Relaxed structures: SiO2

In SiO2, every Si atom was replaced by C, Ti, Ge or Sn. Each began in the structure of SiO2, and the atoms and the lattice relaxed within its symmetry.

TiO2 (P1), relaxed in PBEsol (VASP):
12
Lattice="5.5319 0.0056 -0.0256 -1.763 7.8616 0.0293 -1.7318 -3.902 6.8214" pbc="T T T"
O 3.312 7.501 0.025
Ti 4.564 -0.55 1.72
O 1.412 6.152 1.811
O -0.59 3.898 2.248
O 4.058 1.047 2.402
O 0.416 -1.188 2.727
Ti 0.039 5.512 2.8
Ti -1.211 2.58 3.341
O 2.817 3.163 4.14
O 0.681 5.182 4.469
O 0.054 2.352 4.618
Ti 1.313 3.578 5.058

GeO2 (P1), relaxed in PBEsol (VASP):
12
Lattice="5.1572 0.0206 -0.004 -1.6216 7.2863 -0.0556 -1.6008 -3.6896 6.2664" pbc="T T T"
O 3.4 6.913 -0.001
O 1.339 5.573 1.427
Ge 4.262 -0.558 1.622
O -0.427 3.514 1.855
O 3.513 0.918 2.191
Ge 0.061 5.08 2.519
O 0.395 -1.026 2.715
Ge -1.108 2.345 2.994
O 2.644 3.191 3.588
O 2.179 -2.434 4.258
O 0.072 2.007 4.266
Ge 1.25 3.278 4.618
